Relaxed structures: AgScInAl

In AgScInAl, a fraction x of the In atoms was replaced by Cd. Every composition used one cell of 16 atoms with 4 of these sites, and the atoms and the lattice relaxed.

Ag4Sc4CdIn3Al4 (Immm), relaxed in PBEsol (VASP):
{"group": "Immm", "cell": {"a": 8.419, "b": 8.42, "c": 8.481}, "sites": [["Ag", "8n", 0.2496, 0.2513, 0.5], ["Al", "8l", 0, 0.2522, 0.2542], ["Cd", "2b", 0, 0.5, 0.5], ["In", "2a", 0, 0, 0], ["In", "2c", 0, 0, 0.5], ["In", "2d", 0, 0.5, 0], ["Sc", "8m", 0.249, 0, 0.251]]}

Ag2Sc2CdInAl2 (Cmmm), relaxed in r2SCAN (VASP):
{"group": "Cmmm", "cell": {"a": 8.43, "b": 8.561, "c": 4.269}, "sites": [["Ag", "4f", 0.25, 0.25, 0.5], ["Al", "4g", 0.2467, 0, 0], ["Cd", "2d", 0, 0, 0.5], ["In", "2c", 0, 0.5, 0.5], ["Sc", "4i", 0, 0.2524, 0]]}

Ag2Sc2CdInAl2 (Cmmm), relaxed in PBEsol (VASP):
{"group": "Cmmm", "cell": {"a": 8.41, "b": 8.477, "c": 4.206}, "sites": [["Ag", "4f", 0.25, 0.25, 0.5], ["Al", "4g", 0.2463, 0, 0], ["Cd", "2d", 0, 0, 0.5], ["In", "2c", 0, 0.5, 0.5], ["Sc", "4i", 0, 0.2526, 0]]}

Ag4Sc4Cd3InAl4 (Immm), relaxed in PBEsol (VASP):
{"group": "Immm", "cell": {"a": 8.369, "b": 8.392, "c": 8.517}, "sites": [["Ag", "8m", 0.2485, 0, 0.2498], ["Al", "8n", 0.2484, 0.2541, 0.5], ["Cd", "2a", 0, 0, 0], ["Cd", "2b", 0, 0.5, 0.5], ["Cd", "2c", 0, 0, 0.5], ["In", "2d", 0, 0.5, 0], ["Sc", "8l", 0, 0.2512, 0.2486]]}

AgScCdAl (Pmmm), relaxed in r2SCAN (VASP):
{"group": "Pmmm", "cell": {"a": 4.044, "b": 4.354, "c": 4.355}, "sites": [["Ag", "1f", 0.5, 0.5, 0], ["Al", "1d", 0.5, 0, 0.5], ["Cd", "1g", 0, 0.5, 0.5], ["Sc", "1a", 0, 0, 0]]}

AgScCdAl (Pmmm), relaxed in PBEsol (VASP):
{"group": "Pmmm", "cell": {"a": 4.049, "b": 4.274, "c": 4.309}, "sites": [["Ag", "1f", 0.5, 0.5, 0], ["Al", "1d", 0.5, 0, 0.5], ["Cd", "1g", 0, 0.5, 0.5], ["Sc", "1a", 0, 0, 0]]}
